Relaxed structures: SeO2

Biaxial strain was applied to SeO2 in the (001) plane. Positive strain is tensile. The atoms and the rest of the lattice relaxed, so that the only stress is the imposed one.

SeO2 (P42/mbc), relaxed in LDA (CP2K):
{"group": "P4_2/mbc", "cell": {"a": 8.061, "c": 5.035}, "sites": [["O", "8g", 0.1286, 0.3714, 0.25], ["O", "8h", 0.0717, 0.831, 0], ["Se", "8h", 0.131, 0.2079, 0]]}

SeO2 (P42/mbc), -1% biaxial strain in the (001) plane, relaxed in r2SCAN+D3(BJ) (our DFT code):
{"group": "P4_2/mbc", "cell": {"a": 8.246, "c": 5.078}, "sites": [["O", "8g", 0.1365, 0.3635, 0.25], ["O", "8h", 0.0597, 0.8278, 0], ["Se", "8h", 0.1346, 0.2081, 0]]}

SeO2 (P42/mbc), -1% biaxial strain in the (001) plane, relaxed in rVV10 (our DFT code):
{"group": "P4_2/mbc", "cell": {"a": 8.293, "c": 5.189}, "sites": [["O", "8g", 0.1299, 0.3701, 0.25], ["O", "8h", 0.0667, 0.8281, 0], ["Se", "8h", 0.1302, 0.211, 0]]}

SeO2 (P42/mbc), -1% biaxial strain in the (001) plane, relaxed in HSE06+D3(BJ) (our DFT code):
{"group": "P4_2/mbc", "cell": {"a": 8.2, "c": 5.031}, "sites": [["O", "8g", 0.1353, 0.3647, 0.25], ["O", "8h", 0.0613, 0.8263, 0], ["Se", "8h", 0.133, 0.2104, 0]]}

SeO2 (P42/mbc), -2% biaxial strain in the (001) plane, relaxed in r2SCAN+D3(BJ) (our DFT code):
{"group": "P4_2/mbc", "cell": {"a": 8.162, "c": 5.083}, "sites": [["O", "8g", 0.1349, 0.3651, 0.25], ["O", "8h", 0.0619, 0.829, 0], ["Se", "8h", 0.1343, 0.2082, 0]]}

SeO2 (P42/mbc), -2% biaxial strain in the (001) plane, relaxed in rVV10 (our DFT code):
{"group": "P4_2/mbc", "cell": {"a": 8.209, "c": 5.198}, "sites": [["O", "8g", 0.1286, 0.3714, 0.25], ["O", "8h", 0.0685, 0.8294, 0], ["Se", "8h", 0.1303, 0.211, 0]]}

SeO2 (P42/mbc), -2% biaxial strain in the (001) plane, relaxed in HSE06+D3(BJ) (our DFT code):
{"group": "P4_2/mbc", "cell": {"a": 8.117, "c": 5.036}, "sites": [["O", "8g", 0.1339, 0.3661, 0.25], ["O", "8h", 0.0634, 0.8275, 0], ["Se", "8h", 0.1329, 0.2104, 0]]}

SeO2 (P42/mbc), -3% biaxial strain in the (001) plane, relaxed in r2SCAN+D3(BJ) (our DFT code):
{"group": "P4_2/mbc", "cell": {"a": 8.079, "c": 5.089}, "sites": [["O", "8g", 0.1334, 0.3666, 0.25], ["O", "8h", 0.0641, 0.8301, 0], ["Se", "8h", 0.1341, 0.2084, 0]]}

SeO2 (P42/mbc), -3% biaxial strain in the (001) plane, relaxed in rVV10 (our DFT code):
{"group": "P4_2/mbc", "cell": {"a": 8.125, "c": 5.207}, "sites": [["O", "8g", 0.1275, 0.3725, 0.25], ["O", "8h", 0.0702, 0.8307, 0], ["Se", "8h", 0.1306, 0.2107, 0]]}

SeO2 (P42/mbc), -3% biaxial strain in the (001) plane, relaxed in HSE06+D3(BJ) (our DFT code):
{"group": "P4_2/mbc", "cell": {"a": 8.034, "c": 5.042}, "sites": [["O", "8g", 0.1327, 0.3673, 0.25], ["O", "8h", 0.0652, 0.8288, 0], ["Se", "8h", 0.133, 0.2102, 0]]}

SeO2 (P42/mbc), -3% biaxial strain in the (001) plane, relaxed in LDA (CP2K):
{"group": "P4_2/mbc", "cell": {"a": 7.819, "c": 5.059}, "sites": [["O", "8g", 0.1254, 0.3746, 0.25], ["O", "8h", 0.0769, 0.8343, 0], ["Se", "8h", 0.1324, 0.207, 0]]}

SeO2 (P42/mbc), -3% biaxial strain in the (001) plane, other dimensions held, relaxed in r2SCAN+D3(BJ) (our DFT code):
{"group": "P4_2/mbc", "cell": {"a": 8.079, "c": 5.073}, "sites": [["O", "8g", 0.1332, 0.3668, 0.25], ["O", "8h", 0.0643, 0.8302, 0], ["Se", "8h", 0.1339, 0.2082, 0]]}

SeO2 (P42/mbc), -3% biaxial strain in the (001) plane, other dimensions held, relaxed in rVV10 (our DFT code):
{"group": "P4_2/mbc", "cell": {"a": 8.125, "c": 5.182}, "sites": [["O", "8g", 0.1272, 0.3728, 0.25], ["O", "8h", 0.0706, 0.8309, 0], ["Se", "8h", 0.1303, 0.2105, 0]]}

SeO2 (P42/mbc), -3% biaxial strain in the (001) plane, other dimensions held, relaxed in HSE06+D3(BJ) (our DFT code):
{"group": "P4_2/mbc", "cell": {"a": 8.034, "c": 5.027}, "sites": [["O", "8g", 0.1325, 0.3675, 0.25], ["O", "8h", 0.0654, 0.829, 0], ["Se", "8h", 0.1329, 0.2101, 0]]}
